Tetragonal ZrSi5N8 from first principles

This crystal was built from GeSi5N8 (I-4; itself made from Si3N4 by substitution) by replacing Ge by Zr.

We optimised the atoms and lattice with plane-wave LDA in our DFT code, keeping the symmetry. We then ran the hybrid B3LYP (VASP) and GLLB-SC (GPAW) on the result. For comparison we relaxed it with the machine-learned potential PET-MAD-S 1.6.

Computing times, on virtual CPUs of a shared Intel Xeon (Granite Rapids) server
Method | k-points | One run
LDA (our DFT code) | 6×6×6 | 72 s on 1 CPU
GLLB-SC (GPAW) | 6×6×6 | not given
B3LYP (VASP) | 3×3×3 | not given
PET-MAD-S 1.6 | n/a | under 1 s on 1 CPU
One run is the wall time to compute the 14-atom cell from scratch, at fixed geometry with those k-points, plus any analysis of its bands, orbitals and charges, which differs between methods.

The B3LYP k-mesh misses a band edge, which was reached by a step of 0.21 eV along the LDA bands.

Tetragonal, I-4 (No. 82), with a = 6.645 Å, c = 6.534 Å
N 8g (0.255, 0.041, 0.419), 8g (0.037, 0.775, 0.147)
Si 8g (0.113, 0.248, 0.372), 2a (0, 0, 0)
Zr 2d (1/2, 0, 1/4)

Zr has 4 N at 1.99 Å; Si has 4 N at 1.70 to 1.80 Å.

Property | Method and value
Band gap (eV) | LDA gives 3.31, B3LYP gives 5.23, GLLB-SC gives 5.76
Formation energy (eV/atom) | LDA gives −1.292, PET-MAD-S 1.6 gives −1.163
Volume per atom (Å³) | LDA gives 10.30, PET-MAD-S 1.6 gives 10.50
Harmonic-mean electron mass (m_e) | GLLB-SC gives 0.473
Harmonic-mean hole mass (m_e) | GLLB-SC gives 2.41
Long-wavelength refractive index | LDA gives 2.33
Highest TO phonon at Γ (cm⁻¹) | LDA gives 980, PET-MAD-S 1.6 gives 990

In LDA the gap is indirect; the valence edge is mainly N p; the conduction edge is mainly Si p and Zr d. The tight-binding model GFN1-xTB disagrees on the harmonic-mean electron mass, giving 4.135 m_e.

At 0 K, LDA finds it unstable against strain.